Orthorhombic Cd5Al3 from first principles

This crystal was derived from Mg5Al3 (C2; itself made from Mg by substitution) by replacing Mg by Cd.

Method
We optimised the atoms and lattice with plane-wave LDA in GPAW, keeping the symmetry. For comparison we relaxed it with the machine-learned potential PET-OMat-S.

Computing times, on virtual CPUs of a shared server
Method | k-points | One run
LDA (GPAW) | 8×8×7 | 3.5 min on 6 CPUs
PET-OMat-S | n/a | under 1 s on 1 CPU
One run is the wall time to compute the 8-atom cell from scratch, at fixed geometry with those k-points, plus any analysis of its bands, orbitals and charges, which differs between methods.

The density of states is a broadened average over interpolated bands, and can be 20% or more from the value at the Fermi level itself. In a related crystal, the density of states at E_F still moved on a denser k-mesh.

Structure
The crystal is orthorhombic (F222). Its primitive cell in POSCAR format:
Cd5Al3
1.0
3.0419 -4.2111 -0.6512
3.0419 4.2111 -0.6512
-1.8432 0 6.2506
Cd Al
5 3
Direct
0.753 0.753 0.506
0.8793 0.3793 0.7585
0.5 0.5 0
0.6207 0.1207 0.2415
0.247 0.247 0.494
0 0 0
0.3725 0.8725 0.745
0.1275 0.6275 0.255

Stability
At 0 K, local-orbital LDA in the program CP2K finds no imaginary vibration at the zone centre, though PET-OMat-S finds almost no stiffness against one strain. In LDA it is unstable against its elements.

Properties
Property | LDA | PET-OMat-S
Formation energy (eV/atom) | 0.101 | 0.128
Volume per atom (Å³) | 18.75 | 20.61
Density of states at E_F (states/eV per atom) | 0.36 | n/a
Highest phonon at Γ (cm⁻¹) | n/a | 203

It has no band gap in LDA.